Relaxed structures: Sn2GeSi9

In Sn2GeSi9, one Ge atom in 4 was replaced by Al, Ga or As. All runs used one cell of 48 atoms, in which the atoms and the lattice relaxed.

Sn2GeSi9 (P3m1), relaxed in HSE06:
{"group": "P3m1", "cell": {"a": 3.966, "c": 19.779}, "sites": [["Ge", "1c", "2/3", "1/3", 0.2011], ["Si", "1b", "1/3", "2/3", 0.015], ["Si", "1b", "1/3", "2/3", 0.3598], ["Si", "1b", "1/3", "2/3", 0.48], ["Si", "1b", "1/3", "2/3", 0.6757], ["Si", "1c", "2/3", "1/3", 0.3223], ["Si", "1c", "2/3", "1/3", 0.518], ["Si", "1c", "2/3", "1/3", 0.6383], ["Si", "1c", "2/3", "1/3", 0.8586], ["Si", "1c", "2/3", "1/3", 0.9778], ["Sn", "1b", "1/3", "2/3", 0.1462], ["Sn", "1b", "1/3", "2/3", 0.807]]}

Al substituting for Ge in Sn2GeSi9 (P3m1), 1 in 4, relaxed in r2SCAN:
{"group": "P3m1", "cell": {"a": 7.914, "c": 19.928}, "sites": [["Al", "1a", 0, 0, 0.207], ["Ge", "3d", 0.0059, 0.503, 0.2009], ["Si", "1a", 0, 0, 0.3272], ["Si", "1a", 0, 0, 0.5183], ["Si", "1a", 0, 0, 0.638], ["Si", "1a", 0, 0, 0.8586], ["Si", "1a", 0, 0, 0.9769], ["Si", "1c", "2/3", "1/3", 0.0158], ["Si", "1c", "2/3", "1/3", 0.3593], ["Si", "1c", "2/3", "1/3", 0.4794], ["Si", "1c", "2/3", "1/3", 0.676], ["Si", "3d", 0.001, 0.5005, 0.3218], ["Si", "3d", 0.1666, 0.3332, 0.6758], ["Si", "3d", 0.1672, 0.3344, 0.3615], ["Si", "3d", 0.1674, 0.3349, 0.0136], ["Si", "3d", 0.1675, 0.335, 0.4808], ["Si", "3d", 0.5002, 0.0003, 0.6384], ["Si", "3d", 0.5003, 0.0005, 0.5189], ["Si", "3d", 0.5003, 0.0006, 0.8585], ["Si", "3d", 0.5005, 0.001, 0.9767], ["Sn", "1c", "2/3", "1/3", 0.1474], ["Sn", "1c", "2/3", "1/3", 0.8062], ["Sn", "3d", 0.1628, 0.3255, 0.1432], ["Sn", "3d", 0.1667, 0.3333, 0.8064]]}

Al substituting for Ge in Sn2GeSi9 (P3m1), 1 in 4, relaxed in PBEsol:
{"group": "P3m1", "cell": {"a": 7.886, "c": 19.873}, "sites": [["Al", "1a", 0, 0, 0.2092], ["Ge", "3d", 0.0072, 0.5036, 0.2015], ["Si", "1a", 0, 0, 0.3295], ["Si", "1a", 0, 0, 0.5179], ["Si", "1a", 0, 0, 0.6376], ["Si", "1a", 0, 0, 0.8583], ["Si", "1a", 0, 0, 0.9765], ["Si", "1c", "2/3", "1/3", 0.0161], ["Si", "1c", "2/3", "1/3", 0.3597], ["Si", "1c", "2/3", "1/3", 0.4799], ["Si", "1c", "2/3", "1/3", 0.6751], ["Si", "3d", 0.0011, 0.5005, 0.3227], ["Si", "3d", 0.1666, 0.3332, 0.6749], ["Si", "3d", 0.1674, 0.3348, 0.013], ["Si", "3d", 0.1677, 0.3353, 0.4815], ["Si", "3d", 0.1677, 0.3354, 0.3623], ["Si", "3d", 0.5002, 0.0004, 0.6382], ["Si", "3d", 0.5003, 0.0007, 0.8584], ["Si", "3d", 0.5004, 0.0008, 0.5188], ["Si", "3d", 0.5008, 0.0016, 0.9766], ["Sn", "1c", "2/3", "1/3", 0.1476], ["Sn", "1c", "2/3", "1/3", 0.8052], ["Sn", "3d", 0.1618, 0.3236, 0.1425], ["Sn", "3d", 0.1667, 0.3335, 0.8054]]}

Al substituting for Ge in Sn2GeSi9 (P3m1), 1 in 4, relaxed in HSE06:
{"group": "P3m1", "cell": {"a": 7.908, "c": 19.896}, "sites": [["Al", "1a", 0, 0, 0.2073], ["Ge", "3d", 0.0057, 0.5029, 0.2009], ["Si", "1a", 0, 0, 0.3277], ["Si", "1a", 0, 0, 0.5183], ["Si", "1a", 0, 0, 0.6381], ["Si", "1a", 0, 0, 0.8583], ["Si", "1a", 0, 0, 0.9767], ["Si", "1c", "2/3", "1/3", 0.0156], ["Si", "1c", "2/3", "1/3", 0.3595], ["Si", "1c", "2/3", "1/3", 0.4797], ["Si", "1c", "2/3", "1/3", 0.676], ["Si", "3d", 0.001, 0.5005, 0.3221], ["Si", "3d", 0.1666, 0.3332, 0.6759], ["Si", "3d", 0.1672, 0.3345, 0.3617], ["Si", "3d", 0.1674, 0.3348, 0.0132], ["Si", "3d", 0.1675, 0.335, 0.4811], ["Si", "3d", 0.5002, 0.0003, 0.6385], ["Si", "3d", 0.5003, 0.0006, 0.519], ["Si", "3d", 0.5003, 0.0006, 0.8582], ["Si", "3d", 0.5005, 0.0011, 0.9766], ["Sn", "1c", "2/3", "1/3", 0.1472], ["Sn", "1c", "2/3", "1/3", 0.8062], ["Sn", "3d", 0.1628, 0.3256, 0.1428], ["Sn", "3d", 0.1667, 0.3333, 0.8065]]}

Ga substituting for Ge in Sn2GeSi9 (P3m1), 1 in 4, relaxed in r2SCAN:
{"group": "P3m1", "cell": {"a": 7.913, "c": 19.895}, "sites": [["Ga", "1a", 0, 0, 0.2062], ["Ge", "3d", 0.005, 0.5025, 0.2009], ["Si", "1a", 0, 0, 0.3245], ["Si", "1a", 0, 0, 0.5181], ["Si", "1a", 0, 0, 0.638], ["Si", "1a", 0, 0, 0.8587], ["Si", "1a", 0, 0, 0.9772], ["Si", "1c", "2/3", "1/3", 0.0157], ["Si", "1c", "2/3", "1/3", 0.3593], ["Si", "1c", "2/3", "1/3", 0.4794], ["Si", "1c", "2/3", "1/3", 0.6759], ["Si", "3d", 0.0008, 0.5004, 0.3218], ["Si", "3d", 0.1666, 0.3333, 0.6758], ["Si", "3d", 0.1667, 0.3335, 0.3608], ["Si", "3d", 0.1671, 0.3343, 0.0144], ["Si", "3d", 0.1672, 0.3345, 0.4803], ["Si", "3d", 0.5001, 0.0002, 0.6382], ["Si", "3d", 0.5002, 0.0003, 0.5186], ["Si", "3d", 0.5002, 0.0004, 0.8588], ["Si", "3d", 0.5003, 0.0006, 0.9773], ["Sn", "1c", "2/3", "1/3", 0.1472], ["Sn", "1c", "2/3", "1/3", 0.8064], ["Sn", "3d", 0.1624, 0.3247, 0.1445], ["Sn", "3d", 0.1667, 0.3334, 0.8066]]}

Ga substituting for Ge in Sn2GeSi9 (P3m1), 1 in 4, relaxed in PBEsol:
{"group": "P3m1", "cell": {"a": 7.886, "c": 19.842}, "sites": [["Ga", "1a", 0, 0, 0.2081], ["Ge", "3d", 0.0061, 0.503, 0.2016], ["Si", "1a", 0, 0, 0.3265], ["Si", "1a", 0, 0, 0.5178], ["Si", "1a", 0, 0, 0.6377], ["Si", "1a", 0, 0, 0.8584], ["Si", "1a", 0, 0, 0.9768], ["Si", "1c", "2/3", "1/3", 0.0159], ["Si", "1c", "2/3", "1/3", 0.3597], ["Si", "1c", "2/3", "1/3", 0.4799], ["Si", "1c", "2/3", "1/3", 0.675], ["Si", "3d", 0.0008, 0.5004, 0.3227], ["Si", "3d", 0.1666, 0.3333, 0.6749], ["Si", "3d", 0.1671, 0.3342, 0.3615], ["Si", "3d", 0.1671, 0.3342, 0.0138], ["Si", "3d", 0.1673, 0.3347, 0.481], ["Si", "3d", 0.5001, 0.0003, 0.638], ["Si", "3d", 0.5003, 0.0005, 0.5184], ["Si", "3d", 0.5003, 0.0006, 0.8587], ["Si", "3d", 0.5005, 0.001, 0.9771], ["Sn", "1c", "2/3", "1/3", 0.1473], ["Sn", "1c", "2/3", "1/3", 0.8054], ["Sn", "3d", 0.1616, 0.3232, 0.1438], ["Sn", "3d", 0.1668, 0.3336, 0.8056]]}

Ga substituting for Ge in Sn2GeSi9 (P3m1), 1 in 4, relaxed in HSE06:
{"group": "P3m1", "cell": {"a": 7.908, "c": 19.87}, "sites": [["Ga", "1a", 0, 0, 0.2067], ["Ge", "3d", 0.0049, 0.5024, 0.2009], ["Si", "1a", 0, 0, 0.3255], ["Si", "1a", 0, 0, 0.5182], ["Si", "1a", 0, 0, 0.6381], ["Si", "1a", 0, 0, 0.8583], ["Si", "1a", 0, 0, 0.9769], ["Si", "1c", "2/3", "1/3", 0.0155], ["Si", "1c", "2/3", "1/3", 0.3595], ["Si", "1c", "2/3", "1/3", 0.4797], ["Si", "1c", "2/3", "1/3", 0.6759], ["Si", "3d", 0.0008, 0.5004, 0.3221], ["Si", "3d", 0.1666, 0.3333, 0.6758], ["Si", "3d", 0.1669, 0.3337, 0.3611], ["Si", "3d", 0.1671, 0.3343, 0.0138], ["Si", "3d", 0.1673, 0.3346, 0.4806], ["Si", "3d", 0.5001, 0.0003, 0.6384], ["Si", "3d", 0.5002, 0.0004, 0.5187], ["Si", "3d", 0.5002, 0.0005, 0.8584], ["Si", "3d", 0.5004, 0.0007, 0.977], ["Sn", "1c", "2/3", "1/3", 0.1469], ["Sn", "1c", "2/3", "1/3", 0.8064], ["Sn", "3d", 0.1626, 0.3252, 0.1439], ["Sn", "3d", 0.1667, 0.3335, 0.8066]]}

As substituting for Ge in Sn2GeSi9 (P3m1), 1 in 4, relaxed in r2SCAN:
{"group": "P3m1", "cell": {"a": 7.941, "c": 19.779}, "sites": [["As", "1a", 0, 0, 0.2013], ["Ge", "3d", 0.5028, 0.0055, 0.2033], ["Si", "1a", 0, 0, 0.3245], ["Si", "1a", 0, 0, 0.5176], ["Si", "1a", 0, 0, 0.6379], ["Si", "1a", 0, 0, 0.8583], ["Si", "1a", 0, 0, 0.9774], ["Si", "1c", "2/3", "1/3", 0.0136], ["Si", "1c", "2/3", "1/3", 0.3612], ["Si", "1c", "2/3", "1/3", 0.481], ["Si", "1c", "2/3", "1/3", 0.6746], ["Si", "3d", 0, 0.5, 0.8584], ["Si", "3d", 0.0001, 0.5001, 0.6378], ["Si", "3d", 0.0001, 0.5001, 0.5175], ["Si", "3d", 0.1664, 0.3328, 0.4804], ["Si", "3d", 0.1665, 0.3329, 0.0143], ["Si", "3d", 0.1667, 0.3334, 0.6748], ["Si", "3d", 0.1671, 0.3341, 0.3602], ["Si", "3d", 0.5, 0, 0.9774], ["Si", "3d", 0.5004, 0.0009, 0.3242], ["Sn", "1c", "2/3", "1/3", 0.1445], ["Sn", "1c", "2/3", "1/3", 0.8064], ["Sn", "3d", 0.1667, 0.3334, 0.8064], ["Sn", "3d", 0.1716, 0.3431, 0.146]]}

As substituting for Ge in Sn2GeSi9 (P3m1), 1 in 4, relaxed in PBEsol:
{"group": "P3m1", "cell": {"a": 7.92, "c": 19.705}, "sites": [["As", "1a", 0, 0, 0.2012], ["Ge", "3d", 0.5033, 0.0066, 0.2039], ["Si", "1a", 0, 0, 0.3248], ["Si", "1a", 0, 0, 0.5174], ["Si", "1a", 0, 0, 0.6377], ["Si", "1a", 0, 0, 0.8584], ["Si", "1a", 0, 0, 0.9777], ["Si", "1c", "2/3", "1/3", 0.0129], ["Si", "1c", "2/3", "1/3", 0.3618], ["Si", "1c", "2/3", "1/3", 0.4816], ["Si", "1c", "2/3", "1/3", 0.6739], ["Si", "3d", 0.0001, 0.5001, 0.8584], ["Si", "3d", 0.0002, 0.5001, 0.6376], ["Si", "3d", 0.0003, 0.5002, 0.5171], ["Si", "3d", 0.0004, 0.5002, 0.9776], ["Si", "3d", 0.1663, 0.3326, 0.4807], ["Si", "3d", 0.1665, 0.3329, 0.0143], ["Si", "3d", 0.1667, 0.3334, 0.6742], ["Si", "3d", 0.1669, 0.3339, 0.3603], ["Si", "3d", 0.5005, 0.0011, 0.3252], ["Sn", "1c", "2/3", "1/3", 0.1437], ["Sn", "1c", "2/3", "1/3", 0.8058], ["Sn", "3d", 0.1666, 0.3333, 0.8058], ["Sn", "3d", 0.172, 0.344, 0.146]]}

As substituting for Ge in Sn2GeSi9 (P3m1), 1 in 4, relaxed in HSE06:
{"group": "P3m1", "cell": {"a": 7.937, "c": 19.737}, "sites": [["As", "1a", 0, 0, 0.201], ["Ge", "3d", 0.5029, 0.0057, 0.2033], ["Si", "1a", 0, 0, 0.3245], ["Si", "1a", 0, 0, 0.5175], ["Si", "1a", 0, 0, 0.6379], ["Si", "1a", 0, 0, 0.8581], ["Si", "1a", 0, 0, 0.9775], ["Si", "1c", "2/3", "1/3", 0.0135], ["Si", "1c", "2/3", "1/3", 0.3614], ["Si", "1c", "2/3", "1/3", 0.4812], ["Si", "1c", "2/3", "1/3", 0.6745], ["Si", "3d", 0.0001, 0.5, 0.9775], ["Si", "3d", 0.0001, 0.5, 0.8581], ["Si", "3d", 0.0001, 0.5001, 0.6377], ["Si", "3d", 0.0002, 0.5001, 0.5173], ["Si", "3d", 0.1663, 0.3327, 0.4805], ["Si", "3d", 0.1665, 0.333, 0.0143], ["Si", "3d", 0.1667, 0.3334, 0.6747], ["Si", "3d", 0.167, 0.3341, 0.3602], ["Si", "3d", 0.5005, 0.0009, 0.3246], ["Sn", "1c", "2/3", "1/3", 0.1444], ["Sn", "1c", "2/3", "1/3", 0.8064], ["Sn", "3d", 0.1667, 0.3334, 0.8064], ["Sn", "3d", 0.1715, 0.3431, 0.146]]}
